Trigonal Zr3S2Se2Te2 from first principles

This crystal was built from Pt3S2Se2Te2 (P3m1; itself made from PtSe2 by substitution) by replacing Pt by Zr, then rearranging the S and Se atoms into a pattern of space group P-3m1.

r2SCAN+D3(BJ): meta-GGA DFT (VASP), gave the structure
HSE06+D3(BJ): hybrid DFT (VASP), at the r2SCAN+D3(BJ) geometry
rev-vdW-DF2: plane-wave DFT (VASP), relaxed for itself

Computing times, on virtual CPUs of a shared AMD EPYC server
Method | k-points | One run
r2SCAN+D3(BJ) (VASP) | 9×9×1 | not given
r2SCAN+D3(BJ) (GPAW) | 9×9×1 | 32 min on 8 CPUs
rev-vdW-DF2 (VASP) | 9×9×1 | not given
TM (VASP) | 9×9×1 | not given
HSE06+D3(BJ) (VASP) | 8×8×1 | not given
One run is the wall time to compute the 18-atom cell from scratch, at fixed geometry with those k-points, plus any analysis of its bands, orbitals and charges, which differs between methods. HSE06+D3(BJ) (VASP) takes its exact exchange from every second k-point along each axis.

The formation energy's elemental references include the S8 molecule. HSE06+D3(BJ) tends to make a metal's bands too wide and its moments too large, so a GGA is often nearer to measurement. The density of states is a broadened average over interpolated bands, and can be 20% or more from the value at the Fermi level itself. In r2SCAN+D3(BJ) another ordering, of space group P-3m1, lies 7 meV/atom lower.

The crystal is trigonal (P-3m1). Its primitive cell in fractional coordinates:
a, b, c = 3.803, 3.803, 37.782 Å; α, β, γ = 90°, 90°, 120°
S 0 0 0.2895
S 0 0 0.9632
S 0.6667 0.3333 0.0364
S 0.6667 0.3333 0.71
Se 0 0 0.7896
Se 0 0 0.4584
Se 0.6667 0.3333 0.5411
Se 0.6667 0.3333 0.2099
Te 0 0 0.1198
Te 0 0 0.6251
Te 0.6667 0.3333 0.3744
Te 0.6667 0.3333 0.8798
Zr 0.3333 0.6667 0.9998
Zr 0.3333 0.6667 0.4998
Zr 0.3333 0.6667 0.1699
Zr 0.3333 0.6667 0.6757
Zr 0.3333 0.6667 0.3238
Zr 0.3333 0.6667 0.8296

Property | r2SCAN+D3(BJ) | HSE06+D3(BJ) | rev-vdW-DF2
Formation energy (eV/atom) | −1.490 | n/a | −1.317
Volume per atom (Å³) | 26.29 | n/a | 25.80
Density of states within 0.4 eV of E_F (states/eV per atom) | 0.24 | 0.15 | 0.29

It has no band gap in r2SCAN+D3(BJ), and the states at the Fermi level are mainly Zr d. It has none in HSE06+D3(BJ) either.